Crystal record: BaCaCu (P4/nmm)

This crystal was built from BaCaZn (P4/nmm) by replacing Zn by Cu.

Structure relaxed by r2SCAN in a DFT program. Relaxed separately: the hybrid HSE06.

Computing times, on virtual CPUs of a shared Intel Xeon server
Method | k-points | One run
r2SCAN | 9×9×3 | 78 s on 1 CPU
r2SCAN+SOC | 9×9×3 | 2.6 min on 2 CPUs
HSE06 | 7×7×3 | 91 s on 4 CPUs
HSEsol+SOC | 7×7×3 | 4.3 min on 16 CPUs
One run is the wall time to compute the 6-atom cell from scratch, at fixed geometry with those k-points, plus any analysis of its bands, orbitals and charges, which differs between methods.

The plasma energy is the unscreened one, from the bands' slopes on the Fermi surface, which was sampled on a fine grid of its own, and not on the k-mesh. It is not the plasmon's energy, which is shifted by transitions between bands. Among metals that have been measured, Drude fits to optical data mostly come within 10% of such values for simple and noble metals. They are up to about 40% lower for transition metals and their compounds, and lower still for strongly correlated ones. The mean over directions is a root mean square. The resistivity is only the part that phonons cause in a perfect, ordered crystal, by the Boltzmann equation with harmonic phonons and no thermal expansion. In tests, half of 74 compounds measured 1.1 to 2 times r2SCAN's value, or 1.2 to 2.1 times PBEsol's, in part from their defects. A quarter measured more, carbides often several times as much, and a few about a third less than was computed. The mean over directions is the inverse of the mean conductivity, and is near a polycrystal's value. HSE06 tends to make a metal's bands too wide and its moments too large, so a GGA is often nearer to measurement.

The crystal is tetragonal (P4/nmm). Its primitive cell in JSON:
{"lattice_angstrom": [[3.8168, 0.0, 0.0], [0.0, 3.8168, 0.0], [0.0, 0.0, 13.9177]], "species": ["Ca", "Ca", "Cu", "Cu", "Ba", "Ba"], "fractional": [[0.5, 0.0, 0.3958], [0.0, 0.5, 0.6042], [0.5, 0.0, 0.7117], [0.0, 0.5, 0.2883], [0.5, 0.0, 0.1413], [0.0, 0.5, 0.8587]]}

Property | r2SCAN | HSE06
Formation energy (eV/atom) | 0.045 | 0.023
Volume per atom (Å³) | 33.79 | 35.14
Resistivity from phonons at 300 K (mean over directions), in μΩ cm | 45.0 | n/a
Drude plasma energy (mean over directions), in eV | 3.59 | n/a

It has no band gap in r2SCAN. It has none in HSE06 or HSEsol+SOC either.

At 0 K, r2SCAN finds no imaginary vibration in a supercell of 108 atoms. In r2SCAN it is unstable against its elements.